Relaxed structures: Ta8C3N5

The C and N atoms of Ta8C3N5 were arranged in different patterns on the sites that they share. All patterns used one cell of 16 atoms with 8 of these sites, and the atoms and the lattice relaxed.

Ta8C3N5 (Pmmm), Pmmm order with 58% unlike pairs, relaxed in PBE (VASP):
{"group": "Pmmm", "cell": {"a": 3.126, "b": 4.414, "c": 12.775}, "sites": [["C", "1f", 0.5, 0.5, 0], ["C", "2q", 0, 0, 0.3789], ["N", "1h", 0.5, 0.5, 0.5], ["N", "2q", 0, 0, 0.1302], ["N", "2t", 0.5, 0.5, 0.244], ["Ta", "1b", 0.5, 0, 0], ["Ta", "1d", 0.5, 0, 0.5], ["Ta", "2r", 0, 0.5, 0.1149], ["Ta", "2r", 0, 0.5, 0.3711], ["Ta", "2s", 0.5, 0, 0.2609]]}

Ta8C3N5 (Pmmm), Pmmm order with 54% unlike pairs, unstable to distortion according to a learned potential, relaxed in PBE (VASP):
{"group": "Pmmm", "cell": {"a": 3.132, "b": 4.442, "c": 12.631}, "sites": [["C", "1a", 0, 0, 0], ["C", "2q", 0, 0, 0.2474], ["N", "1c", 0, 0, 0.5], ["N", "2t", 0.5, 0.5, 0.1278], ["N", "2t", 0.5, 0.5, 0.3783], ["Ta", "1e", 0, 0.5, 0], ["Ta", "1g", 0, 0.5, 0.5], ["Ta", "2r", 0, 0.5, 0.2553], ["Ta", "2s", 0.5, 0, 0.1241], ["Ta", "2s", 0.5, 0, 0.3674]]}

Ta8C3N5 (Pmm2), Pmm2 order with 42% unlike pairs, unstable to distortion according to a learned potential, relaxed in PBE (VASP):
{"group": "Pmm2", "cell": {"a": 3.129, "b": 4.413, "c": 12.755}, "sites": [["C", "1a", 0, 0, 0.382], ["C", "1a", 0, 0, 0.6268], ["C", "1d", 0.5, 0.5, 0.2528], ["N", "1a", 0, 0, 0.1229], ["N", "1a", 0, 0, 0.8695], ["N", "1d", 0.5, 0.5, 0.0116], ["N", "1d", 0.5, 0.5, 0.5028], ["N", "1d", 0.5, 0.5, 0.762], ["Ta", "1b", 0, 0.5, 0.1368], ["Ta", "1b", 0, 0.5, 0.3699], ["Ta", "1b", 0, 0.5, 0.6335], ["Ta", "1b", 0, 0.5, 0.8889], ["Ta", "1c", 0.5, 0, 0.2587], ["Ta", "1c", 0.5, 0, 0.507], ["Ta", "1c", 0.5, 0, 0.7435], ["Ta", "1c", 0.5, 0, 0.9939]]}
